Li2Cr3SO8 (R-3m)

This crystal was derived from Li2Cr3TeO8 (R-3m) by replacing Te by S.

PBEsol: plane-wave DFT (VASP), gave the structure
PET-OMat-S: machine-learned potential, relaxed for itself

Computing times, on virtual CPUs of a shared server
Method | k-points | One run
PBEsol (VASP) | 7×7×7 | 3 min on 4 CPUs
PET-OMat-S | n/a | under 1 s on 1 CPU
One run is the wall time to compute the 14-atom cell from scratch, at fixed geometry with those k-points, plus any analysis of its bands, orbitals and charges, which differs between methods.

A machine-learned potential finds that this structure, once disturbed, distorts and gains at least 21 meV per atom. The formation energy's elemental references include the S8 molecule. The spins were started parallel, and another order may lie lower.

Property | Method and value
Band gap (eV) | PBEsol gives 0.09
Formation energy (eV/atom) | PBEsol gives −1.779
Spin moment per atom (μB) | PBEsol gives 0.57
Volume per atom (Å³) | PBEsol gives 9.80, PET-OMat-S gives 10.38
Bulk modulus (GPa) | PET-OMat-S gives 120

The PBEsol gap is so narrow that the bands may be crossed or inverted.

At 0 K, PET-OMat-S finds it unstable, with imaginary vibration at the zone centre (down to 230i cm⁻¹).

The crystal is trigonal, R-3m (No. 166, hexagonal axes), with a = 5.820 Å, c = 14.034 Å. Its sites are Li 6c (0, 0, 0.1301); O 6c (0, 0, 0.2632), 18h (0.1890, 0.3780, 0.0844); Cr 9e (0, 1/2, 0); S 3b (0, 0, 1/2). Li has 4 O at 1.87 to 2.01 Å; Cr has 6 O at 1.95 to 1.97 Å; S has 6 O at 1.86 Å.